Crystal record: Nb4S7Se (Cm)

This crystal was modelled from W4S7Se (Cm; itself made from WS2 by substitution) by replacing W by Nb.

Method
The geometry is from PBE+D3(BJ) (VASP, 450 eV cutoff) under symmetry constraints.

Computing times, on virtual CPUs of a shared server
Method | k-points | One run
PBE+D3(BJ) (VASP) | 10×6×10 | 2.9 min on 12 CPUs
One run is the wall time to compute the 12-atom cell from scratch, at fixed geometry with those k-points, plus any analysis of its bands, orbitals and charges, which differs between methods.

The density of states is a broadened average over interpolated bands, and can be 20% or more from the value at the Fermi level itself. The orbitals' densities at the program's own Fermi level add up to more than the PBE+D3(BJ) density of states. Two such values in three are over 10% too low, and some by half. The formation energy's elemental references include the S8 molecule.

Structure
The crystal is monoclinic, Cm (No. 8), with a = 24.621 Å, b = 3.318 Å, c = 5.747 Å, β = 103.0°. Its sites are S 2a (0.1933, 0, 0.860), 2a (0.4393, 0, 0.771), 2a (0.0616, 0, 0.730), 2a (0.3085, 0, 0.643), 2a (0.6906, 0, 0.352), 2a (0.9382, 0, 0.271), 2a (0.8093, 0, 0.147); Se 2a (0.5560, 0, 0.224); Nb 2a (0.3735, 0, 0.037), 2a (0.1282, 0, 0.469), 2a (0.8740, 0, 0.545), 2a (0.6273, 0, 0.951).

Properties
Method | Formation energy (eV/atom) | Volume per atom (Å³) | Density of states within 0.4 eV of E_F (states/eV per atom)
PBE+D3(BJ) | −1.122 | 19.06 | 0.67

It has no band gap in PBE+D3(BJ), and the states at the Fermi level are mainly Nb d. The tight-binding model GFN1-xTB has no result, as it relaxes the crystal to another structure.